Relaxed structures: SrMoF6

In SrMoF6, every Mo atom was replaced by Ti, V, Cr or W. Each began in the structure of SrMoF6, and the atoms and the lattice relaxed within its symmetry.

SrTiF6 (R-3m), relaxed in PBEsol (VASP):
{"group": "R-3m", "cell": {"a": 7.145, "c": 6.977}, "sites": [["F", "18h", 0.0932, 0.5466, 0.3293], ["Sr", "3a", 0, 0, 0], ["Ti", "3b", 0, 0, 0.5]]}

SrCrF6 (R-3m), spin-polarized, relaxed in PBEsol (VASP):
{"group": "R-3m", "cell": {"a": 7.1, "c": 6.806}, "sites": [["Cr", "3b", 0, 0, 0.5], ["F", "18h", 0.0962, 0.5481, 0.3277], ["Sr", "3a", 0, 0, 0]]}

SrVF6 (C2/m), held on the lattice of SrMoF6, spin-polarized, relaxed in PBEsol (VASP):
{"group": "C2/m", "cell": {"a": 6.767, "b": 6.565, "c": 5.468, "beta": 109.33}, "sites": [["F", "4i", 0.2319, 0, 0.4913], ["F", "8j", 0.0793, 0.3053, 0.769], ["Sr", "2a", 0, 0, 0], ["V", "2d", 0, 0.5, 0.5]]}
